Crystal record: PtWSe2Te2 (Pm)

PtWSe2Te2 was derived from PtMoSe2Te2 (Pm; itself made from PtSe2 by substitution) by replacing Mo by W.

The geometry is from r2SCAN+rVV10 (VASP, 450 eV cutoff) under symmetry constraints. Values from rev-vdW-DF2 (VASP) follow a separate relaxation.

Computing times, on virtual CPUs of a shared Intel Xeon server
Method | k-points | One run
r2SCAN+rVV10 (VASP) | 7×11×6 | 4.5 min on 2 CPUs
rev-vdW-DF2 (VASP) | 7×11×6 | 3.3 min on 1 CPU
TPSS (VASP) | 7×11×6 | 4.3 min on 2 CPUs
One run is the wall time to compute the 6-atom cell from scratch, at fixed geometry with those k-points, plus any analysis of its bands, orbitals and charges, which differs between methods.

A machine-learned potential finds that this structure, once disturbed, distorts and gains at least 26 meV per atom. The density of states is a broadened average over interpolated bands, and can be 20% or more from the value at the Fermi level itself.

Monoclinic, Pm (No. 6), with a = 6.262 Å, b = 3.568 Å, c = 6.580 Å, β = 95.5°
Se 1a (0.748, 0, 0.346), 1b (0.749, 1/2, 0.864)
W 1a (0.965, 0, 0.056)
Te 1b (0.296, 1/2, 0.136), 1a (0.213, 0, 0.675)
Pt 1b (0.029, 1/2, 0.423)

Method | Formation energy (eV/atom) | Volume per atom (Å³) | Density of states at E_F (states/eV per atom)
r2SCAN+rVV10 | −0.198 | 24.39 | 0.33
rev-vdW-DF2 | −0.155 | 23.91 | 0.42

It has no band gap in r2SCAN+rVV10, and the states at the Fermi level are mainly W d and Se p.